Computed properties of Cu2AuAsSe4 (I-42m)

Cu2AuAsSe4 was built from Cu3AsSe4 (I-42m) by replacing 33.3% of the Cu by Au in an ordered pattern.

We optimised the atoms and lattice with plane-wave r2SCAN in our DFT code, keeping the symmetry. For comparison we relaxed it with PBEsol (our DFT code), the machine-learned potential MACE-MPA-0 and TM (VASP).

Computing times, on virtual CPUs of a shared AMD EPYC server
Method | k-points | One run
r2SCAN (our DFT code) | 9×9×9 | 3.6 min on 1 CPU
PBEsol (our DFT code) | 9×9×9 | 1.8 min on 1 CPU
r2SCAN+D4 (VASP) | 9×9×9 | not given
TM (VASP) | 9×9×9 | not given
HSE03 (our DFT code) | 7×7×7 | 58 s on 12 CPUs
HSE06 (our DFT code) | 7×7×7 | 94 s on 12 CPUs
MACE-MPA-0 | n/a | under 1 s on 1 CPU
One run is the wall time to compute the 8-atom cell from scratch, at fixed geometry with those k-points, plus any analysis of its bands, orbitals and charges, which differs between methods.

TM is Tao and Mo's meta-GGA, which comes from an expansion of the density matrix. The density of states is a broadened average over interpolated bands, and can be 20% or more from the value at the Fermi level itself.

The crystal is tetragonal (I-42m). Its primitive cell in fractional coordinates:
a, b, c = 6.823, 6.823, 6.823 Å; α, β, γ = 130.21°, 130.21°, 73.07°
Au 0 0 0
Cu 0.25 0.75 0.5
Cu 0.75 0.25 0.5
As 0.5 0.5 0
Se 0.8733 0.396 0
Se 0.604 0.604 0.4773
Se 0.396 0.8733 0
Se 0.1267 0.1267 0.5227

At 0 K, r2SCAN finds no imaginary vibration at the zone centre.

Formation energy (eV/atom): r2SCAN gives −0.108, PBEsol gives −0.052, MACE-MPA-0 gives −0.090, TM gives 0.046
Volume per atom (Å³): r2SCAN gives 22.62, PBEsol gives 22.18, MACE-MPA-0 gives 23.50, TM gives 22.19
Bulk modulus (GPa): PBEsol gives 70, MACE-MPA-0 gives 52
Density of states within 0.4 eV of E_F (states/eV per atom): r2SCAN gives 0.30, PBEsol gives 0.38, TM gives 0.30
Shear modulus (GPa): PBEsol gives 20, MACE-MPA-0 gives 12
Debye temperature from elasticity (K): PBEsol gives 205, MACE-MPA-0 gives 161

It has no band gap in r2SCAN, and the states at the Fermi level are mainly Se p and Cu d.